Crystal record: TaNbGe2Si2 (Amm2)

This crystal was derived from TaMoGe2Si2 (Amm2; itself made from MoSi2 by substitution) by replacing Mo by Nb.

How was it computed?
r2SCAN: meta-GGA DFT (our DFT code), gave the structure
PBEsol: plane-wave DFT (our DFT code), relaxed for itself

Computing times, on virtual CPUs of a shared AMD EPYC server
Method | k-points | One run
r2SCAN (our DFT code) | 8×9×9 | 76 s on 1 CPU
PBEsol (our DFT code) | 8×9×9 | 41 s on 1 CPU
r2SCAN+SOC (our DFT code) | 8×9×9 | 1.8 min on 2 CPUs
mBEEF (VASP) | 8×9×9 | not given
HSE06 (our DFT code) | 7×7×7 | 45 s on 4 CPUs
One run is the wall time to compute the 6-atom cell from scratch, at fixed geometry with those k-points, plus any analysis of its bands, orbitals and charges, which differs between methods.

The plasma energy is the unscreened one, from the bands' slopes on the Fermi surface, which was sampled on a fine grid of its own, and not on the k-mesh. It is not the plasmon's energy, which is shifted by transitions between bands. Among metals that have been measured, Drude fits to optical data mostly come within 10% of such values for simple and noble metals. They are up to about 40% lower for transition metals and their compounds, and lower still for strongly correlated ones. The mean over directions is a root mean square. Spin-orbit coupling can matter with Ta: in tests on metals with 5d elements, it lowered the plasma energy by 5% typically and 17% at most. The resistivity is only the part that phonons cause in a perfect, ordered crystal, by the Boltzmann equation with harmonic phonons and no thermal expansion. In tests, half of 74 compounds measured 1.1 to 2 times r2SCAN's value, or 1.2 to 2.1 times PBEsol's, in part from their defects. A quarter measured more, carbides often several times as much, and a few about a third less than was computed. Spin-orbit coupling is left out, and can matter with Ta: in tests with Ta, W, Re, Ir and Pt, leaving it out put the resistivity 4 to 36% low. The mean over directions is the inverse of the mean conductivity, and is near a polycrystal's value.

What does the calculation predict?
Property | r2SCAN | PBEsol
Formation energy (eV/atom) | −0.276 | −0.411
Volume per atom (Å³) | 15.38 | 15.18
Resistivity from phonons at 300 K (mean over directions), in μΩ cm | 11.3 | 10.7
Drude plasma energy (mean over directions), in eV | 5.60 | 5.43

It has no band gap in r2SCAN, and the states at the Fermi level are mainly Nb d and Ta d. It has none in HSE06 either.

What is known of its stability?
At 0 K, r2SCAN finds no imaginary vibration in a supercell of 162 atoms.

Where are the atoms?
data_TaNbGe2Si2
_symmetry_space_group_name_H-M 'Amm2'
_symmetry_Int_Tables_number 38
_cell_length_a 4.71
_cell_length_b 4.71
_cell_length_c 8.319
_cell_angle_alpha 90
_cell_angle_beta 90
_cell_angle_gamma 90
loop_
_atom_site_label
_atom_site_fract_x
_atom_site_fract_y
_atom_site_fract_z
Si1 0 0 0.3341
Si2 0.5 0 0.1662
Ge1 0 0 0.6656
Ge2 0.5 0 0.8343
Nb1 0 0 0.0023
Ta1 0.5 0 0.4976